Orthorhombic Ta2Nb2W5 from first principles

This crystal was derived from Nb4W5 (I4/mmm) by replacing 50% of the Nb by Ta in an ordered pattern.

Structure relaxed by r2SCAN in our DFT code. Relaxed separately: the hybrid HSE06 (our DFT code) and the machine-learned potential PET-OMat-S.

Computing times, on virtual CPUs of a shared Intel Xeon server
Method | k-points | One run
r2SCAN (our DFT code) | 9×9×9 | 1.9 min on 2 CPUs
r2SCAN (VASP) | 9×9×9 | not given
r2SCAN-L (VASP) | 9×9×9 | not given
r2SCAN+D3(BJ)-ATM (our DFT code) | 9×9×9 | 2.4 min on 1 CPU
HSE06 (our DFT code) | 9×9×9 | 85 s on 16 CPUs
PET-OMat-S | n/a | under 1 s on 1 CPU
One run is the wall time to compute the 9-atom cell from scratch, at fixed geometry with those k-points, plus any analysis of its bands, orbitals and charges, which differs between methods.

HSE06 tends to make a metal's bands too wide and its moments too large, so a GGA is often nearer to measurement. The density of states is a broadened average over interpolated bands, and can be 20% or more from the value at the Fermi level itself.

{"space_group": "Immm (No. 71)", "abc_angstrom": [3.211, 9.671, 9.676], "angles": [90, 90, 90], "sites": [["Ta", "4g", 0, 0.3277, 0], ["Nb", "4i", 0, 0, 0.3273], ["W", "2a", 0, 0, 0], ["W", "8l", 0, 0.3341, 0.3335]]}

Property | Method and value
Formation energy (eV/atom) | r2SCAN gives −0.057, HSE06 gives −0.057, PET-OMat-S gives −0.051
Volume per atom (Å³) | r2SCAN gives 16.69, HSE06 gives 16.61, PET-OMat-S gives 17.00
Bulk modulus (GPa) | PET-OMat-S gives 237
Density of states within 0.4 eV of E_F (states/eV per atom) | r2SCAN gives 0.64, HSE06 gives 0.57

It has no band gap in r2SCAN, and the states at the Fermi level are mainly W d and Nb d. It has none in HSE06 either.

At 0 K, PET-OMat-S finds no imaginary vibration in a supercell of 36 atoms.